Relaxed structures: Ti4HfSiN2

In Ti4HfSiN2, every Ti atom was replaced by V, Zr or Mo. Each began in the structure of Ti4HfSiN2, and the atoms and the lattice relaxed within its symmetry.

Ti4HfSiN2 (P-6m2), relaxed in LDA (GPAW):
{"group": "P-6m2", "cell": {"a": 2.958, "c": 13.631}, "sites": [["Hf", "1e", "2/3", "1/3", 0], ["N", "2h", "1/3", "2/3", 0.2688], ["Si", "1b", 0, 0, 0.5], ["Ti", "2g", 0, 0, 0.1854], ["Ti", "2i", "2/3", "1/3", 0.354]]}

Ti4HfSiN2 (P-6m2), relaxed in vdW-DF3-opt2 (Quantum ESPRESSO):
{"group": "P-6m2", "cell": {"a": 2.997, "c": 13.77}, "sites": [["Hf", "1e", "2/3", "1/3", 0], ["N", "2h", "1/3", "2/3", 0.2689], ["Si", "1b", 0, 0, 0.5], ["Ti", "2g", 0, 0, 0.1851], ["Ti", "2i", "2/3", "1/3", 0.3543]]}

Ti4HfSiN2 (P-6m2), relaxed in r2SCAN+rVV10 (our DFT code):
{"group": "P-6m2", "cell": {"a": 2.998, "c": 13.77}, "sites": [["Hf", "1e", "2/3", "1/3", 0], ["N", "2h", "1/3", "2/3", 0.2695], ["Si", "1b", 0, 0, 0.5], ["Ti", "2g", 0, 0, 0.1854], ["Ti", "2i", "2/3", "1/3", 0.3549]]}

Ti4HfSiN2 (P-6m2), relaxed in HSE12s (our DFT code):
{"group": "P-6m2", "cell": {"a": 2.992, "c": 13.739}, "sites": [["Hf", "1e", "2/3", "1/3", 0], ["N", "2h", "1/3", "2/3", 0.2706], ["Si", "1b", 0, 0, 0.5], ["Ti", "2g", 0, 0, 0.188], ["Ti", "2i", "2/3", "1/3", 0.3559]]}

V4HfSiN2 (P-6m2), relaxed in PBEsol (our DFT code):
{"group": "P-6m2", "cell": {"a": 2.911, "c": 12.984}, "sites": [["Hf", "1e", "2/3", "1/3", 0], ["N", "2h", "1/3", "2/3", 0.27], ["Si", "1b", 0, 0, 0.5], ["V", "2g", 0, 0, 0.1903], ["V", "2i", "2/3", "1/3", 0.3543]]}

V4HfSiN2 (P-6m2), relaxed in vdW-DF3-opt2 (Quantum ESPRESSO):
{"group": "P-6m2", "cell": {"a": 2.928, "c": 13.014}, "sites": [["Hf", "1e", "2/3", "1/3", 0], ["N", "2h", "1/3", "2/3", 0.2698], ["Si", "1b", 0, 0, 0.5], ["V", "2g", 0, 0, 0.1895], ["V", "2i", "2/3", "1/3", 0.3547]]}

V4HfSiN2 (P-6m2), relaxed in r2SCAN+rVV10 (our DFT code):
{"group": "P-6m2", "cell": {"a": 2.924, "c": 12.984}, "sites": [["Hf", "1e", "2/3", "1/3", 0], ["N", "2h", "1/3", "2/3", 0.2702], ["Si", "1b", 0, 0, 0.5], ["V", "2g", 0, 0, 0.1892], ["V", "2i", "2/3", "1/3", 0.3559]]}

V4HfSiN2 (P-6m2), relaxed in HSE12s (our DFT code):
{"group": "P-6m2", "cell": {"a": 2.934, "c": 12.715}, "sites": [["Hf", "1e", "2/3", "1/3", 0], ["N", "2h", "1/3", "2/3", 0.2714], ["Si", "1b", 0, 0, 0.5], ["V", "2g", 0, 0, 0.1925], ["V", "2i", "2/3", "1/3", 0.357]]}

V4HfSiN2 (P-6m2), relaxed in LDA (SIESTA):
{"group": "P-6m2", "cell": {"a": 2.891, "c": 12.935}, "sites": [["Hf", "1e", "2/3", "1/3", 0], ["N", "2h", "1/3", "2/3", 0.2693], ["Si", "1b", 0, 0, 0.5], ["V", "2g", 0, 0, 0.1889], ["V", "2i", "2/3", "1/3", 0.354]]}

Zr4HfSiN2 (P-6m2), relaxed in PBEsol (our DFT code):
{"group": "P-6m2", "cell": {"a": 3.215, "c": 14.505}, "sites": [["Hf", "1e", "2/3", "1/3", 0], ["N", "2h", "1/3", "2/3", 0.2675], ["Si", "1b", 0, 0, 0.5], ["Zr", "2g", 0, 0, 0.1798], ["Zr", "2i", "2/3", "1/3", 0.356]]}

Zr4HfSiN2 (P-6m2), relaxed in vdW-DF3-opt2 (Quantum ESPRESSO):
{"group": "P-6m2", "cell": {"a": 3.231, "c": 14.551}, "sites": [["Hf", "1e", "2/3", "1/3", 0], ["N", "2h", "1/3", "2/3", 0.2674], ["Si", "1b", 0, 0, 0.5], ["Zr", "2g", 0, 0, 0.1789], ["Zr", "2i", "2/3", "1/3", 0.3561]]}

Zr4HfSiN2 (P-6m2), relaxed in r2SCAN+rVV10 (our DFT code):
{"group": "P-6m2", "cell": {"a": 3.241, "c": 14.55}, "sites": [["Hf", "1e", "2/3", "1/3", 0], ["N", "2h", "1/3", "2/3", 0.2684], ["Si", "1b", 0, 0, 0.5], ["Zr", "2g", 0, 0, 0.1793], ["Zr", "2i", "2/3", "1/3", 0.357]]}

Zr4HfSiN2 (P-6m2), relaxed in HSE12s (our DFT code):
{"group": "P-6m2", "cell": {"a": 3.238, "c": 14.541}, "sites": [["Hf", "1e", "2/3", "1/3", 0], ["N", "2h", "1/3", "2/3", 0.2696], ["Si", "1b", 0, 0, 0.5], ["Zr", "2g", 0, 0, 0.1815], ["Zr", "2i", "2/3", "1/3", 0.3574]]}

Zr4HfSiN2 (P-6m2), relaxed in LDA (SIESTA):
{"group": "P-6m2", "cell": {"a": 3.194, "c": 14.418}, "sites": [["Hf", "1e", "2/3", "1/3", 0], ["N", "2h", "1/3", "2/3", 0.2667], ["Si", "1b", 0, 0, 0.5], ["Zr", "2g", 0, 0, 0.1782], ["Zr", "2i", "2/3", "1/3", 0.3558]]}

Mo4HfSiN2 (P-6m2), unstable to distortion according to a learned potential, relaxed in PBEsol (our DFT code):
{"group": "P-6m2", "cell": {"a": 3.074, "c": 13.177}, "sites": [["Hf", "1e", "2/3", "1/3", 0], ["Mo", "2g", 0, 0, 0.1851], ["Mo", "2i", "2/3", "1/3", 0.3536], ["N", "2h", "1/3", "2/3", 0.2659], ["Si", "1b", 0, 0, 0.5]]}

Mo4HfSiN2 (P-6m2), unstable to distortion according to a learned potential, relaxed in LDA (GPAW):
{"group": "P-6m2", "cell": {"a": 3.053, "c": 13.075}, "sites": [["Hf", "1e", "2/3", "1/3", 0], ["Mo", "2g", 0, 0, 0.1851], ["Mo", "2i", "2/3", "1/3", 0.353], ["N", "2h", "1/3", "2/3", 0.2656], ["Si", "1b", 0, 0, 0.5]]}

Mo4HfSiN2 (P-6m2), unstable to distortion according to a learned potential, relaxed in vdW-DF3-opt2 (Quantum ESPRESSO):
{"group": "P-6m2", "cell": {"a": 3.085, "c": 13.239}, "sites": [["Hf", "1e", "2/3", "1/3", 0], ["Mo", "2g", 0, 0, 0.1837], ["Mo", "2i", "2/3", "1/3", 0.354], ["N", "2h", "1/3", "2/3", 0.2655], ["Si", "1b", 0, 0, 0.5]]}

Mo4HfSiN2 (P-6m2), unstable to distortion according to a learned potential, relaxed in r2SCAN+rVV10 (our DFT code):
{"group": "P-6m2", "cell": {"a": 3.071, "c": 13.285}, "sites": [["Hf", "1e", "2/3", "1/3", 0], ["Mo", "2g", 0, 0, 0.1828], ["Mo", "2i", "2/3", "1/3", 0.3555], ["N", "2h", "1/3", "2/3", 0.2659], ["Si", "1b", 0, 0, 0.5]]}

Mo4HfSiN2 (P-6m2), unstable to distortion according to a learned potential, relaxed in HSE06 (our DFT code):
{"group": "P-6m2", "cell": {"a": 3.072, "c": 13.219}, "sites": [["Hf", "1e", "2/3", "1/3", 0], ["Mo", "2g", 0, 0, 0.1855], ["Mo", "2i", "2/3", "1/3", 0.3531], ["N", "2h", "1/3", "2/3", 0.2664], ["Si", "1b", 0, 0, 0.5]]}

Mo4HfSiN2 (P-6m2), unstable to distortion according to a learned potential, relaxed in HSE12s (our DFT code):
{"group": "P-6m2", "cell": {"a": 3.065, "c": 13.203}, "sites": [["Hf", "1e", "2/3", "1/3", 0], ["Mo", "2g", 0, 0, 0.1858], ["Mo", "2i", "2/3", "1/3", 0.3528], ["N", "2h", "1/3", "2/3", 0.2667], ["Si", "1b", 0, 0, 0.5]]}

Zr4HfSiN2 (P-6m2), held on the lattice of Ti4HfSiN2, relaxed in r2SCAN (our DFT code):
{"group": "P-6m2", "cell": {"a": 3.006, "c": 13.799}, "sites": [["Hf", "1e", "2/3", "1/3", 0], ["N", "2h", "1/3", "2/3", 0.2627], ["Si", "1b", 0, 0, 0.5], ["Zr", "2g", 0, 0, 0.1692], ["Zr", "2i", "2/3", "1/3", 0.3566]]}

Zr4HfSiN2 (P-6m2), held on the lattice of Ti4HfSiN2, relaxed in PBEsol (our DFT code):
{"group": "P-6m2", "cell": {"a": 2.981, "c": 13.734}, "sites": [["Hf", "1e", "2/3", "1/3", 0], ["N", "2h", "1/3", "2/3", 0.2616], ["Si", "1b", 0, 0, 0.5], ["Zr", "2g", 0, 0, 0.1689], ["Zr", "2i", "2/3", "1/3", 0.3555]]}

Zr4HfSiN2 (P-6m2), held on the lattice of Ti4HfSiN2, relaxed in vdW-DF3-opt2 (Quantum ESPRESSO):
{"group": "P-6m2", "cell": {"a": 2.997, "c": 13.77}, "sites": [["Hf", "1e", "2/3", "1/3", 0], ["N", "2h", "1/3", "2/3", 0.2617], ["Si", "1b", 0, 0, 0.5], ["Zr", "2g", 0, 0, 0.1684], ["Zr", "2i", "2/3", "1/3", 0.3557]]}

Zr4HfSiN2 (P-6m2), held on the lattice of Ti4HfSiN2, relaxed in r2SCAN+rVV10 (our DFT code):
{"group": "P-6m2", "cell": {"a": 2.998, "c": 13.771}, "sites": [["Hf", "1e", "2/3", "1/3", 0], ["N", "2h", "1/3", "2/3", 0.2623], ["Si", "1b", 0, 0, 0.5], ["Zr", "2g", 0, 0, 0.1687], ["Zr", "2i", "2/3", "1/3", 0.3564]]}

Zr4HfSiN2 (P-6m2), held on the lattice of Ti4HfSiN2, relaxed in HSE12s (our DFT code):
{"group": "P-6m2", "cell": {"a": 2.992, "c": 13.738}, "sites": [["Hf", "1e", "2/3", "1/3", 0], ["N", "2h", "1/3", "2/3", 0.2642], ["Si", "1b", 0, 0, 0.5], ["Zr", "2g", 0, 0, 0.1715], ["Zr", "2i", "2/3", "1/3", 0.3571]]}

Zr4HfSiN2 (P-6m2), held on the lattice of Ti4HfSiN2, relaxed in LDA (SIESTA):
{"group": "P-6m2", "cell": {"a": 2.96, "c": 13.652}, "sites": [["Hf", "1e", "2/3", "1/3", 0], ["N", "2h", "1/3", "2/3", 0.2609], ["Si", "1b", 0, 0, 0.5], ["Zr", "2g", 0, 0, 0.1675], ["Zr", "2i", "2/3", "1/3", 0.3555]]}
